Relaxed structures: Hf2BTe

One point defect at a time was put into Hf2BTe: B vacancy; Te-on-B antisite; Te vacancy. The perfect cell has 28 atoms. Its lattice was held, and the atoms relaxed.

Hf2BTe (R-3m), relaxed in PBEsol:
{"group": "R-3m", "cell": {"a": 3.583, "c": 19.816}, "sites": [["B", "3a", 0, 0, 0], ["Hf", "6c", 0, 0, 0.2729], ["Te", "3b", 0, 0, 0.5]]}

A neutral B vacancy in Hf2BTe (R-3m), 28-atom cell, relaxed in r2SCAN:
{"group": "R-3", "cell": {"a": 9.592, "c": 19.932}, "sites": [["B", "18f", 0.0484, 0.8096, 0.6665], ["Hf", "6c", 0, 0, 0.2736], ["Hf", "18f", 0.0475, 0.8094, 0.3932], ["Hf", "18f", 0.0505, 0.7997, 0.9398], ["Te", "3b", 0, 0, 0.5], ["Te", "18f", 0.0474, 0.8099, 0.1666]]}

A neutral B vacancy in Hf2BTe (R-3m), 28-atom cell, relaxed in PBEsol:
{"group": "R-3", "cell": {"a": 9.48, "c": 19.816}, "sites": [["B", "18f", 0.0485, 0.8096, 0.6666], ["Hf", "6c", 0, 0, 0.273], ["Hf", "18f", 0.0472, 0.8091, 0.3936], ["Hf", "18f", 0.0498, 0.8014, 0.9395], ["Te", "3b", 0, 0, 0.5], ["Te", "18f", 0.0473, 0.8092, 0.1669]]}

A neutral Te-on-B antisite in Hf2BTe (R-3m), 28-atom cell, relaxed in r2SCAN:
{"group": "R-3", "cell": {"a": 9.592, "c": 19.932}, "sites": [["B", "18f", 0.0457, 0.8102, 0.6669], ["Hf", "6c", 0, 0, 0.2726], ["Hf", "18f", 0.0498, 0.8132, 0.3937], ["Hf", "18f", 0.0536, 0.61, 0.6035], ["Te", "3a", 0, 0, 0], ["Te", "3b", 0, 0, 0.5], ["Te", "18f", 0.0541, 0.8186, 0.162]]}

A neutral Te-on-B antisite in Hf2BTe (R-3m), 28-atom cell, relaxed in PBEsol:
{"group": "R-3", "cell": {"a": 9.48, "c": 19.816}, "sites": [["B", "18f", 0.045, 0.8103, 0.6667], ["Hf", "6c", 0, 0, 0.2721], ["Hf", "18f", 0.049, 0.812, 0.3943], ["Hf", "18f", 0.0538, 0.6094, 0.6031], ["Te", "3a", 0, 0, 0], ["Te", "3b", 0, 0, 0.5], ["Te", "18f", 0.0545, 0.8199, 0.1617]]}

A neutral Te vacancy in Hf2BTe (R-3m), 28-atom cell, relaxed in r2SCAN:
{"group": "R-3", "cell": {"a": 9.592, "c": 19.932}, "sites": [["B", "3a", 0, 0, 0], ["B", "18f", 0.0457, 0.8052, 0.6677], ["Hf", "6c", 0, 0, 0.2735], ["Hf", "18f", 0.0463, 0.8094, 0.3929], ["Hf", "18f", 0.0479, 0.8089, 0.94], ["Te", "18f", 0.0545, 0.809, 0.1669]]}

A neutral Te vacancy in Hf2BTe (R-3m), 28-atom cell, relaxed in PBEsol:
{"group": "R-3", "cell": {"a": 9.48, "c": 19.816}, "sites": [["B", "3a", 0, 0, 0], ["B", "18f", 0.0455, 0.8055, 0.6678], ["Hf", "6c", 0, 0, 0.2727], ["Hf", "18f", 0.0462, 0.8101, 0.3934], ["Hf", "18f", 0.0475, 0.8088, 0.9396], ["Te", "18f", 0.0535, 0.809, 0.1669]]}
